Relaxed structures: InGaNSb

In InGaNSb, one Ga atom in 7 was replaced by Si, Co or Cd. All runs used one cell of 28 atoms, in which the atoms and the lattice relaxed.

Si substituting for Ga in InGaNSb (R3m), 1 in 7, relaxed in PBE:
{"group": "R3", "cell": {"a": 10.471, "c": 19.902}, "sites": [["Ga", "9b", 0.047, 0.2383, 0.6173], ["Ga", "9b", 0.1454, 0.7159, 0.9513], ["In", "3a", 0, 0, 0.4103], ["In", "9b", 0.0488, 0.2436, 0.0751], ["In", "9b", 0.143, 0.7131, 0.4095], ["N", "3a", 0, 0, 0.0409], ["N", "9b", 0.0457, 0.237, 0.7154], ["N", "9b", 0.1439, 0.7137, 0.0493], ["Sb", "3a", 0, 0, 0.5554], ["Sb", "9b", 0.0498, 0.2382, 0.2211], ["Sb", "9b", 0.1461, 0.7123, 0.5579], ["Si", "3a", 0, 0, 0.9525]]}

Co substituting for Ga in InGaNSb (R3m), 1 in 7, relaxed in PBE:
{"group": "R3", "cell": {"a": 10.264, "c": 20.068}, "sites": [["Co", "3a", 0, 0, 0.9672], ["Ga", "9b", 0.058, 0.2449, 0.6167], ["Ga", "9b", 0.1464, 0.7215, 0.9495], ["In", "3a", 0, 0, 0.4084], ["In", "9b", 0.0474, 0.239, 0.074], ["In", "9b", 0.1441, 0.7154, 0.4118], ["N", "3a", 0, 0, 0.0564], ["N", "9b", 0.0486, 0.2378, 0.7133], ["N", "9b", 0.1435, 0.7136, 0.0466], ["Sb", "3a", 0, 0, 0.5528], ["Sb", "9b", 0.058, 0.2456, 0.2191], ["Sb", "9b", 0.1657, 0.7038, 0.5575]]}

Cd substituting for Ga in InGaNSb (R3m), 1 in 7, relaxed in PBE:
{"group": "R3", "cell": {"a": 10.32, "c": 20.555}, "sites": [["Cd", "3a", 0, 0, 0.0424], ["Ga", "9b", 0.0567, 0.8135, 0.7151], ["Ga", "9b", 0.1444, 0.4247, 0.0473], ["In", "3a", 0, 0, 0.5926], ["In", "9b", 0.0495, 0.809, 0.26], ["In", "9b", 0.1428, 0.4295, 0.5867], ["N", "3a", 0, 0, 0.9369], ["N", "9b", 0.0509, 0.8103, 0.6202], ["N", "9b", 0.1442, 0.4267, 0.9526], ["Sb", "3a", 0, 0, 0.4464], ["Sb", "9b", 0.0481, 0.8064, 0.118], ["Sb", "9b", 0.145, 0.4221, 0.4439]]}
